Relaxed structures: Pt2NiGa

Shear strain was applied to Pt2NiGa between [001] and [100]. The strain is the decrease of the right angle between them, in hundredths of a radian. Only the atoms relaxed in the strained cells.

Pt2NiGa (P4/mmm), spin-polarized, relaxed in optB88-vdW (VASP):
{"group": "P4/mmm", "cell": {"a": 3.932, "c": 3.662}, "sites": [["Ga", "1c", 0.5, 0.5, 0], ["Ni", "1a", 0, 0, 0], ["Pt", "2e", 0, 0.5, 0.5]]}

Pt2NiGa (P4/mmm), spin-polarized, relaxed in HSE06 (our DFT code):
{"group": "P4/mmm", "cell": {"a": 3.921, "c": 3.624}, "sites": [["Ga", "1c", 0.5, 0.5, 0], ["Ni", "1a", 0, 0, 0], ["Pt", "2e", 0, 0.5, 0.5]]}

Pt2NiGa (P4/mmm), spin-polarized, relaxed in HSE12s (our DFT code) (doubtful):
{"group": "P4/mmm", "cell": {"a": 3.962, "c": 3.61}, "sites": [["Ga", "1c", 0.5, 0.5, 0], ["Ni", "1a", 0, 0, 0], ["Pt", "2e", 0, 0.5, 0.5]]}

Pt2NiGa (P4/mmm), +2.25% shear strain between [001] and [100], spin-polarized, relaxed in r2SCAN (our DFT code):
{"group": "P2/m", "cell": {"a": 3.625, "b": 3.895, "c": 3.896, "beta": 91.29}, "sites": [["Ga", "1f", 0, 0.5, 0.5], ["Ni", "1a", 0, 0, 0], ["Pt", "1e", 0.5, 0.5, 0], ["Pt", "1g", 0.5, 0, 0.5]]}

Pt2NiGa (P4/mmm), +2.25% shear strain between [001] and [100], spin-polarized, relaxed in PBEsol (our DFT code):
{"group": "P2/m", "cell": {"a": 3.621, "b": 3.868, "c": 3.868, "beta": 91.29}, "sites": [["Ga", "1f", 0, 0.5, 0.5], ["Ni", "1a", 0, 0, 0], ["Pt", "1e", 0.5, 0.5, 0], ["Pt", "1g", 0.5, 0, 0.5]]}

Pt2NiGa (P4/mmm), +2.25% shear strain between [001] and [100], spin-polarized, relaxed in HSE06 (our DFT code):
{"group": "P2/m", "cell": {"a": 3.624, "b": 3.921, "c": 3.921, "beta": 91.29}, "sites": [["Ga", "1f", 0, 0.5, 0.5], ["Ni", "1a", 0, 0, 0], ["Pt", "1e", 0.5, 0.5, 0], ["Pt", "1g", 0.5, 0, 0.5]]}

Pt2NiGa (P4/mmm), +2.25% shear strain between [001] and [100], spin-polarized, relaxed in HSE12s (our DFT code) (doubtful):
{"group": "P2/m", "cell": {"a": 3.61, "b": 3.962, "c": 3.962, "beta": 91.29}, "sites": [["Ga", "1f", 0, 0.5, 0.5], ["Ni", "1a", 0, 0, 0], ["Pt", "1e", 0.5, 0.5, 0], ["Pt", "1g", 0.5, 0, 0.5]]}

Pt2NiGa (P4/mmm), +4.5% shear strain between [001] and [100], spin-polarized, relaxed in r2SCAN (our DFT code):
{"group": "P2/m", "cell": {"a": 3.626, "b": 3.895, "c": 3.896, "beta": 92.58}, "sites": [["Ga", "1f", 0, 0.5, 0.5], ["Ni", "1a", 0, 0, 0], ["Pt", "1e", 0.5, 0.5, 0], ["Pt", "1g", 0.5, 0, 0.5]]}

Pt2NiGa (P4/mmm), +4.5% shear strain between [001] and [100], spin-polarized, relaxed in PBEsol (our DFT code):
{"group": "P2/m", "cell": {"a": 3.621, "b": 3.868, "c": 3.869, "beta": 92.58}, "sites": [["Ga", "1f", 0, 0.5, 0.5], ["Ni", "1a", 0, 0, 0], ["Pt", "1e", 0.5, 0.5, 0], ["Pt", "1g", 0.5, 0, 0.5]]}

Pt2NiGa (P4/mmm), +4.5% shear strain between [001] and [100], spin-polarized, relaxed in HSE06 (our DFT code):
{"group": "P2/m", "cell": {"a": 3.625, "b": 3.921, "c": 3.922, "beta": 92.58}, "sites": [["Ga", "1f", 0, 0.5, 0.5], ["Ni", "1a", 0, 0, 0], ["Pt", "1e", 0.5, 0.5, 0], ["Pt", "1g", 0.5, 0, 0.5]]}

Pt2NiGa (P4/mmm), +4.5% shear strain between [001] and [100], spin-polarized, relaxed in HSE12s (our DFT code) (doubtful):
{"group": "P2/m", "cell": {"a": 3.61, "b": 3.962, "c": 3.963, "beta": 92.58}, "sites": [["Ga", "1f", 0, 0.5, 0.5], ["Ni", "1a", 0, 0, 0], ["Pt", "1e", 0.5, 0.5, 0], ["Pt", "1g", 0.5, 0, 0.5]]}

Pt2NiGa (P4/mmm), +6.75% shear strain between [001] and [100], spin-polarized, relaxed in r2SCAN (our DFT code):
{"group": "P2/m", "cell": {"a": 3.627, "b": 3.895, "c": 3.898, "beta": 93.87}, "sites": [["Ga", "1f", 0, 0.5, 0.5], ["Ni", "1a", 0, 0, 0], ["Pt", "1e", 0.5, 0.5, 0], ["Pt", "1g", 0.5, 0, 0.5]]}

Pt2NiGa (P4/mmm), +6.75% shear strain between [001] and [100], spin-polarized, relaxed in PBEsol (our DFT code):
{"group": "P2/m", "cell": {"a": 3.622, "b": 3.868, "c": 3.87, "beta": 93.87}, "sites": [["Ga", "1f", 0, 0.5, 0.5], ["Ni", "1a", 0, 0, 0], ["Pt", "1e", 0.5, 0.5, 0], ["Pt", "1g", 0.5, 0, 0.5]]}

Pt2NiGa (P4/mmm), +6.75% shear strain between [001] and [100], spin-polarized, relaxed in optB88-vdW (VASP):
{"group": "P2/m", "cell": {"a": 3.664, "b": 3.932, "c": 3.934, "beta": 93.87}, "sites": [["Ga", "1f", 0, 0.5, 0.5], ["Ni", "1a", 0, 0, 0], ["Pt", "1e", 0.5, 0.5, 0], ["Pt", "1g", 0.5, 0, 0.5]]}

Pt2NiGa (P4/mmm), +6.75% shear strain between [001] and [100], spin-polarized, relaxed in HSE06 (our DFT code):
{"group": "P2/m", "cell": {"a": 3.626, "b": 3.921, "c": 3.923, "beta": 93.87}, "sites": [["Ga", "1f", 0, 0.5, 0.5], ["Ni", "1a", 0, 0, 0], ["Pt", "1e", 0.5, 0.5, 0], ["Pt", "1g", 0.5, 0, 0.5]]}

Pt2NiGa (P4/mmm), +6.75% shear strain between [001] and [100], spin-polarized, relaxed in HSE12s (our DFT code) (doubtful):
{"group": "P2/m", "cell": {"a": 3.612, "b": 3.962, "c": 3.964, "beta": 93.87}, "sites": [["Ga", "1f", 0, 0.5, 0.5], ["Ni", "1a", 0, 0, 0], ["Pt", "1e", 0.5, 0.5, 0], ["Pt", "1g", 0.5, 0, 0.5]]}

Pt2NiGa (P4/mmm), +6.75% shear strain between [001] and [100], spin-polarized, relaxed in LDA (SIESTA):
{"group": "P2/m", "cell": {"a": 3.6, "b": 3.84, "c": 3.843, "beta": 93.87}, "sites": [["Ga", "1f", 0, 0.5, 0.5], ["Ni", "1a", 0, 0, 0], ["Pt", "1e", 0.5, 0.5, 0], ["Pt", "1g", 0.5, 0, 0.5]]}
